Relaxed structures: HfSSe

Shear strain was applied to HfSSe between [1-100] and [11-20]. The strain is the decrease of the right angle between them, in hundredths of a radian. Only the atoms relaxed in the strained cells.

HfSSe (P3m1), +1.5% shear strain between [1-100] and [11-20], relaxed in PBE+D3(BJ) (GPAW):
3
Lattice="3.1834 1.8538 0 -3.156 1.8062 0 0 0 5.9125" pbc="T T T"
Se 1.07 1.845 1.559
S 0.028 3.652 4.429
Hf -1.043 1.823 5.837

HfSSe (P3m1), +3% shear strain between [1-100] and [11-20], relaxed in PBE+D3(BJ) (GPAW):
3
Lattice="3.1971 1.8776 0 -3.1422 1.7825 0 0 0 5.9125" pbc="T T T"
Se 1.084 1.859 1.559
S 0.055 3.644 4.429
Hf -1.03 1.817 5.837

HfSSe (P3m1), +4.5% shear strain between [1-100] and [11-20], relaxed in PBE+D3(BJ) (GPAW):
3
Lattice="3.2109 1.9013 0 -3.1285 1.7587 0 0 0 5.9125" pbc="T T T"
Se 1.098 1.874 1.559
S 0.084 3.636 4.429
Hf -1.017 1.81 5.837
